Relaxed structures: MnFeNi

Films of MnFeNi with (11-20) faces were cut to different thicknesses. Each has the bulk's composition, and bare surfaces. The in-plane lattice was held at the bulk's, and all atoms relaxed.

The (11-20) surface of MnFeNi (P3m1), 3.7 Å film, relaxed in PBEsol (VASP) (doubtful):
9
Lattice="5.9831 0 0 0 4.2036 0 0 0 15.4348" pbc="T T F"
Fe 2.062 0.696 6.631
Ni 5.969 2.094 6.562
Mn 3.922 3.532 6.656
Mn 3.966 1.314 7.717
Fe 2.037 2.874 7.717
Ni 0.008 4.186 7.717
Fe 2.062 0.696 8.804
Mn 3.922 3.532 8.778
Ni 5.969 2.094 8.872

The (11-20) surface of MnFeNi (P3m1), 4.9 Å film, relaxed in PBEsol (VASP) (doubtful):
12
Lattice="5.9831 0 0 0 4.2036 0 0 0 16.6522" pbc="T T F"
Ni 5.973 2.096 6.58
Fe 2.061 0.667 6.688
Mn 3.94 3.541 6.691
Ni 0.004 4.187 7.64
Mn 3.944 1.385 7.688
Fe 2.027 2.837 7.656
Fe 2.027 0.735 8.996
Ni 0.004 2.085 9.012
Mn 3.944 3.487 8.964
Mn 3.94 1.439 9.961
Fe 2.061 2.769 9.965
Ni 5.973 4.197 10.073
